Crystal record: B7P4Sb3 (R3m)

B7P4Sb3 was derived from Ga7P4Sb3 (R3m; itself made from GaP by substitution) by replacing Ga by Al, then replacing Al by B.

How was it computed?
We optimised the atoms and lattice with plane-wave r2SCAN in VASP, keeping the symmetry. We then ran the hybrid HSE06 (VASP) on the result. For comparison we relaxed it with PBEsol (VASP) and the machine-learned potential MACE-MPA-0.

Computing times, on virtual CPUs of a shared Intel Xeon server
Method | k-points | One run
r2SCAN (VASP) | 8×8×8 | 4.1 min on 2 CPUs
PBEsol (VASP) | 8×8×8 | 2.5 min on 2 CPUs
rSCAN (VASP) | 8×8×8 | 17 min on 1 CPU
HSE06 (VASP) | 4×4×4 | 5.8 min on 16 CPUs
MACE-MPA-0 | n/a | under 1 s on 1 CPU
One run is the wall time to compute the 14-atom cell from scratch, at fixed geometry with those k-points, plus any analysis of its bands, orbitals and charges, which differs between methods.

Spin-orbit coupling is left out of the properties listed below, though the crystal holds Sb. The formation energy's elemental references include orthorhombic P.

Where are the atoms?
The crystal is trigonal (R3m). Its primitive cell in extended XYZ format, in Å:
14
Lattice="0.2983 -2.9608 -1.7181 0 0 -3.4362 19.4923 2.9606 1.7181" pbc="T T T"
P 14.47 1.458 0
P 11.991 0.211 -1.718
P 9.514 -1.036 -3.436
P 3.74 -0.62 -1.718
B 19.684 -0.011 -3.436
B 16.384 1.65 0
B 13.943 0.408 -1.718
B 11.469 -0.839 -3.436
B 8.713 0.878 0
B 5.658 -0.427 -1.718
B 3.235 -1.668 -3.436
Sb 17.452 -0.236 -3.436
Sb 6.429 0.648 0
Sb 0.949 -1.898 -3.436

What is known of its stability?
At 0 K, MACE-MPA-0 finds no imaginary vibration in a supercell of 56 atoms. In r2SCAN it is unstable against its elements.

What does the calculation predict?
Method | Band gap (eV) | Formation energy (eV/atom) | Volume per atom (Å³) | Bulk modulus (GPa)
r2SCAN | 0.24 | 0.029 | 14.38 | n/a
HSE06 | 0.75 | n/a | n/a | n/a
PBEsol | 0.00 | 0.072 | 14.22 | n/a
MACE-MPA-0 | n/a | 0.102 | 14.62 | 136